Relaxed structures: LaAlTa2O8

In LaAlTa2O8, every O atom was replaced by S or Se. Each began in the structure of LaAlTa2O8, and the atoms and the lattice relaxed within its symmetry.

LaAlTa2S8 (C2), relaxed in PBE (VASP):
{"group": "C2", "cell": {"a": 7.814, "b": 14.132, "c": 6.014, "beta": 122.44}, "sites": [["Al", "2b", 0, 0.7272, 0.5], ["La", "2a", 0, 0.3739, 0], ["S", "4c", 0.1526, 0.7875, 0.9126], ["S", "4c", 0.1882, 0.1864, 0.4409], ["S", "4c", 0.2264, 0.9437, 0.469], ["S", "4c", 0.2328, 0.0344, 0.9744], ["Ta", "2a", 0, 0.9275, 0], ["Ta", "2b", 0, 0.0676, 0.5]]}

LaAlTa2Se8 (C2), relaxed in PBE (VASP):
{"group": "C2", "cell": {"a": 8.174, "b": 14.744, "c": 6.303, "beta": 122.2}, "sites": [["Al", "2b", 0, 0.7269, 0.5], ["La", "2a", 0, 0.373, 0], ["Se", "4c", 0.1567, 0.7856, 0.9219], ["Se", "4c", 0.1797, 0.1893, 0.4353], ["Se", "4c", 0.2284, 0.9414, 0.4716], ["Se", "4c", 0.2381, 0.0368, 0.9798], ["Ta", "2a", 0, 0.9305, 0], ["Ta", "2b", 0, 0.0634, 0.5]]}
